Relaxed structures: BaSr2O3

Films of BaSr2O3 with (100) faces were cut to different thicknesses. Each has the bulk's composition, and bare surfaces. Indices refer to the conventional cell of the ordered crystal (Immm). On the cubic axes of the simpler crystal in which Sr and Ba aren't told apart, (100) is of the type {110}. The in-plane lattice was held at the bulk's, and all atoms relaxed.

The (100) surface of BaSr2O3 (Immm), 3.7 Å film, relaxed in HSE06:
12
Lattice="11.2442 0 0 0 5.2932 0 0 0 14.8479" pbc="T T F"
Ba 5.622 2.647 6.388
Sr 1.844 2.647 6.709
Sr 9.4 2.647 6.709
O 5.622 0 6.801
O 1.855 0 6.911
O 9.389 0 6.911
O 3.767 2.647 7.937
O 7.477 2.647 7.937
O 0 2.647 8.047
Sr 3.778 0 8.139
Sr 7.466 0 8.139
Ba 0 0 8.46

The (100) surface of BaSr2O3 (Immm), 3.7 Å film, relaxed in PBEsol:
12
Lattice="11.1729 0 0 0 5.2587 0 0 0 14.8479" pbc="T T F"
Ba 5.586 2.629 6.396
Sr 1.839 2.629 6.683
Sr 9.334 2.629 6.683
O 5.586 0 6.836
O 1.847 0 6.911
O 9.326 0 6.911
O 3.74 2.629 7.937
O 7.433 2.629 7.937
O 0 2.629 8.012
Sr 3.747 0 8.165
Sr 7.426 0 8.165
Ba 0 0 8.452

The (100) surface of BaSr2O3 (Immm), 3.7 Å film, relaxed in r2SCAN:
12
Lattice="11.267 0 0 0 5.3021 0 0 0 14.8479" pbc="T T F"
Ba 5.634 2.651 6.408
Sr 1.86 2.651 6.677
Sr 9.407 2.651 6.677
O 5.634 0 6.84
O 1.871 0 6.886
O 9.396 0 6.886
O 0 2.651 8.007
O 3.763 2.651 7.962
O 7.504 2.651 7.962
Sr 3.774 0 8.171
Sr 7.493 0 8.171
Ba 0 0 8.439

The (100) surface of BaSr2O3 (Immm), 3.7 Å film, relaxed in r2SCAN+D4:
12
Lattice="11.2426 0 0 0 5.2891 0 0 0 14.8479" pbc="T T F"
Ba 5.621 2.645 6.405
Sr 1.856 2.645 6.672
Sr 9.387 2.645 6.672
O 5.621 0 6.841
O 1.867 0 6.884
O 9.376 0 6.884
O 0 2.645 8.007
O 3.754 2.645 7.963
O 7.488 2.645 7.963
Sr 3.765 0 8.175
Sr 7.477 0 8.175
Ba 0 0 8.443

The (100) surface of BaSr2O3 (Immm), 5.5 Å film, relaxed in HSE06:
18
Lattice="11.2442 0 0 0 5.2932 0 0 0 16.6958" pbc="T T F"
Ba 5.622 2.647 6.472
O 1.965 0 6.624
O 9.279 0 6.624
Sr 1.897 2.647 6.638
Sr 9.348 2.647 6.638
O 5.622 0 6.712
Ba 0 0 8.348
Sr 3.762 0 8.348
Sr 7.482 0 8.348
O 0 2.647 8.348
O 3.653 2.647 8.348
O 7.591 2.647 8.348
O 5.622 0 9.984
O 1.965 0 10.072
O 9.279 0 10.072
Sr 1.897 2.647 10.057
Sr 9.348 2.647 10.057
Ba 5.622 2.647 10.224

The (100) surface of BaSr2O3 (Immm), 5.5 Å film, relaxed in PBEsol:
18
Lattice="11.1729 0 0 0 5.2587 0 0 0 16.6958" pbc="T T F"
Ba 5.586 2.629 6.481
O 1.952 0 6.64
O 9.221 0 6.64
Sr 1.884 2.629 6.644
Sr 9.289 2.629 6.644
O 5.586 0 6.729
Ba 0 0 8.348
Sr 3.74 0 8.348
Sr 7.433 0 8.348
O 0 2.629 8.348
O 3.634 2.629 8.348
O 7.539 2.629 8.348
O 5.586 0 9.967
O 1.952 0 10.056
O 9.221 0 10.056
Sr 1.884 2.629 10.052
Sr 9.289 2.629 10.052
Ba 5.586 2.629 10.215

The (100) surface of BaSr2O3 (Immm), 5.5 Å film, relaxed in r2SCAN:
18
Lattice="11.267 0 0 0 5.3021 0 0 0 16.6958" pbc="T T F"
Ba 5.634 2.651 6.46
O 1.973 0 6.622
O 9.294 0 6.622
Sr 1.9 2.651 6.63
Sr 9.367 2.651 6.63
O 5.634 0 6.716
Ba 0 0 8.348
Sr 3.771 0 8.348
Sr 7.496 0 8.348
O 0 2.651 8.348
O 3.657 2.651 8.348
O 7.61 2.651 8.348
O 5.634 0 9.98
O 1.973 0 10.074
O 9.294 0 10.074
Sr 1.9 2.651 10.066
Sr 9.367 2.651 10.066
Ba 5.634 2.651 10.235

The (100) surface of BaSr2O3 (Immm), 5.5 Å film, relaxed in r2SCAN+D4:
18
Lattice="11.2426 0 0 0 5.2891 0 0 0 16.6958" pbc="T T F"
Ba 5.621 2.645 6.458
O 1.969 0 6.62
O 9.274 0 6.62
Sr 1.896 2.645 6.628
Sr 9.346 2.645 6.628
O 5.621 0 6.716
Ba 0 0 8.348
Sr 3.763 0 8.348
Sr 7.479 0 8.348
O 0 2.645 8.348
O 3.649 2.645 8.348
O 7.593 2.645 8.348
O 5.621 0 9.98
O 1.969 0 10.076
O 9.274 0 10.076
Sr 1.896 2.645 10.067
Sr 9.346 2.645 10.067
Ba 5.621 2.645 10.238

The (100) surface of BaSr2O3 (Immm), 7.4 Å film, relaxed in HSE06:
24
Lattice="11.2442 0 0 0 5.2932 0 0 0 18.5437" pbc="T T F"
Sr 1.903 2.647 6.54
Ba 5.622 2.647 6.536
Sr 9.341 2.647 6.54
O 1.967 0 6.659
O 9.277 0 6.659
O 5.622 0 6.951
O 0 2.647 7.902
O 3.649 2.647 8.122
O 7.595 2.647 8.122
Ba 0 0 8.2
Sr 3.69 0 8.274
Sr 7.554 0 8.274
Sr 1.932 2.647 10.27
Ba 5.622 2.647 10.344
Sr 9.313 2.647 10.27
O 1.973 0 10.422
O 9.271 0 10.422
O 5.622 0 10.641
O 0 2.647 11.592
O 3.655 2.647 11.885
O 7.589 2.647 11.885
Ba 0 0 12.008
Sr 3.719 0 12.004
Sr 7.525 0 12.004

The (100) surface of BaSr2O3 (Immm), 7.4 Å film, relaxed in PBEsol:
24
Lattice="11.1729 0 0 0 5.2587 0 0 0 18.5437" pbc="T T F"
Sr 1.888 2.629 6.547
Ba 5.586 2.629 6.54
Sr 9.285 2.629 6.547
O 1.949 0 6.694
O 9.224 0 6.694
O 5.586 0 6.975
O 0 2.629 7.917
O 3.626 2.629 8.123
O 7.546 2.629 8.123
Ba 0 0 8.238
Sr 3.668 0 8.297
Sr 7.505 0 8.297
Sr 1.918 2.629 10.247
Sr 9.255 2.629 10.247
Ba 5.586 2.629 10.306
O 1.96 0 10.421
O 9.213 0 10.421
O 5.586 0 10.627
O 0 2.629 11.569
O 3.638 2.629 11.849
O 7.535 2.629 11.849
Ba 0 0 12.004
Sr 3.699 0 11.997
Sr 7.474 0 11.997

The (100) surface of BaSr2O3 (Immm), 7.4 Å film, relaxed in r2SCAN:
24
Lattice="11.267 0 0 0 5.3021 0 0 0 18.5437" pbc="T T F"
Sr 1.902 2.651 6.536
Ba 5.634 2.651 6.519
Sr 9.365 2.651 6.536
O 1.971 0 6.665
O 9.296 0 6.665
O 5.634 0 6.953
O 0 2.651 7.928
O 3.652 2.651 8.129
O 7.615 2.651 8.129
Ba 0 0 8.23
Sr 3.701 0 8.29
Sr 7.566 0 8.29
Sr 1.933 2.651 10.254
Ba 5.634 2.651 10.313
Sr 9.334 2.651 10.254
O 1.981 0 10.415
O 9.286 0 10.415
O 5.634 0 10.616
O 0 2.651 11.591
O 3.663 2.651 11.878
O 7.604 2.651 11.878
Ba 0 0 12.025
Sr 3.731 0 12.007
Sr 7.536 0 12.007

The (100) surface of BaSr2O3 (Immm), 7.4 Å film, relaxed in r2SCAN+D4:
24
Lattice="11.2426 0 0 0 5.2891 0 0 0 18.5437" pbc="T T F"
Sr 1.898 2.645 6.537
Ba 5.621 2.645 6.515
Sr 9.345 2.645 6.537
O 1.966 0 6.668
O 9.277 0 6.668
O 5.621 0 6.953
O 0 2.645 7.935
O 3.644 2.645 8.13
O 7.598 2.645 8.13
Ba 0 0 8.238
Sr 3.694 0 8.294
Sr 7.549 0 8.294
Sr 1.928 2.645 10.25
Sr 9.315 2.645 10.25
Ba 5.621 2.645 10.306
O 1.977 0 10.413
O 9.265 0 10.413
O 5.621 0 10.609
O 0 2.645 11.591
O 3.655 2.645 11.876
O 7.587 2.645 11.876
Ba 0 0 12.028
Sr 3.724 0 12.007
Sr 7.519 0 12.007

The (100) surface of BaSr2O3 (Immm), 9.2 Å film, relaxed in HSE06:
30
Lattice="11.2442 0 0 0 5.2932 0 0 0 20.3916" pbc="T T F"
Ba 5.622 2.647 6.452
O 1.949 0 6.648
O 9.296 0 6.648
Sr 1.881 2.647 6.63
Sr 9.363 2.647 6.63
O 5.622 0 6.764
O 0 2.647 8.212
O 3.656 2.647 8.21
O 7.589 2.647 8.21
Ba 0 0 8.265
Sr 3.748 0 8.278
Sr 7.496 0 8.278
O 2.029 0 10.196
O 5.622 0 10.196
O 9.215 0 10.196
Sr 1.932 2.647 10.196
Ba 5.622 2.647 10.196
Sr 9.312 2.647 10.196
Ba 0 0 12.126
Sr 3.748 0 12.114
Sr 7.496 0 12.114
O 0 2.647 12.18
O 3.656 2.647 12.181
O 7.589 2.647 12.181
O 5.622 0 13.628
O 1.949 0 13.744
O 9.296 0 13.744
Sr 1.881 2.647 13.761
Sr 9.363 2.647 13.761
Ba 5.622 2.647 13.939

The (100) surface of BaSr2O3 (Immm), 9.2 Å film, relaxed in PBEsol:
30
Lattice="11.1729 0 0 0 5.2587 0 0 0 20.3916" pbc="T T F"
Ba 5.586 2.629 6.471
Sr 1.867 2.629 6.644
Sr 9.306 2.629 6.644
O 1.934 0 6.68
O 9.239 0 6.68
O 5.586 0 6.793
O 0 2.629 8.223
O 3.634 2.629 8.224
O 7.539 2.629 8.224
Ba 0 0 8.291
Sr 3.726 0 8.296
Sr 7.447 0 8.296
O 2.018 0 10.196
O 5.586 0 10.196
O 9.155 0 10.196
Sr 1.919 2.629 10.196
Ba 5.586 2.629 10.196
Sr 9.254 2.629 10.196
Ba 0 0 12.1
Sr 3.726 0 12.095
Sr 7.447 0 12.095
O 0 2.629 12.168
O 3.634 2.629 12.167
O 7.539 2.629 12.167
O 5.586 0 13.599
O 1.934 0 13.712
O 9.239 0 13.712
Sr 1.867 2.629 13.747
Sr 9.306 2.629 13.747
Ba 5.586 2.629 13.92

The (100) surface of BaSr2O3 (Immm), 9.2 Å film, relaxed in r2SCAN:
30
Lattice="11.267 0 0 0 5.3021 0 0 0 20.3916" pbc="T T F"
Ba 5.634 2.651 6.438
O 1.955 0 6.644
O 9.312 0 6.644
Sr 1.883 2.651 6.619
Sr 9.384 2.651 6.619
O 5.634 0 6.765
O 0 2.651 8.218
O 3.658 2.651 8.213
O 7.609 2.651 8.213
Ba 0 0 8.273
Sr 3.757 0 8.282
Sr 7.51 0 8.282
O 2.038 0 10.196
O 5.634 0 10.196
O 9.229 0 10.196
Sr 1.934 2.651 10.196
Ba 5.634 2.651 10.196
Sr 9.333 2.651 10.196
Ba 0 0 12.118
Sr 3.757 0 12.109
Sr 7.51 0 12.109
O 0 2.651 12.174
O 3.658 2.651 12.178
O 7.609 2.651 12.178
O 5.634 0 13.626
O 1.955 0 13.748
O 9.312 0 13.748
Sr 1.883 2.651 13.772
Sr 9.384 2.651 13.772
Ba 5.634 2.651 13.954

The (100) surface of BaSr2O3 (Immm), 9.2 Å film, relaxed in r2SCAN+D4:
30
Lattice="11.2426 0 0 0 5.2891 0 0 0 20.3916" pbc="T T F"
Ba 5.621 2.645 6.438
O 1.951 0 6.646
O 9.292 0 6.646
Sr 1.879 2.645 6.621
Sr 9.364 2.645 6.621
O 5.621 0 6.768
O 0 2.645 8.223
O 3.649 2.645 8.216
O 7.593 2.645 8.216
Ba 0 0 8.278
Sr 3.749 0 8.286
Sr 7.494 0 8.286
O 2.033 0 10.196
O 5.621 0 10.196
O 9.209 0 10.196
Sr 1.929 2.645 10.196
Ba 5.621 2.645 10.196
Sr 9.314 2.645 10.196
Ba 0 0 12.113
Sr 3.749 0 12.106
Sr 7.494 0 12.106
O 0 2.645 12.169
O 3.649 2.645 12.175
O 7.593 2.645 12.175
O 5.621 0 13.623
O 1.951 0 13.746
O 9.292 0 13.746
Sr 1.879 2.645 13.771
Sr 9.364 2.645 13.771
Ba 5.621 2.645 13.953
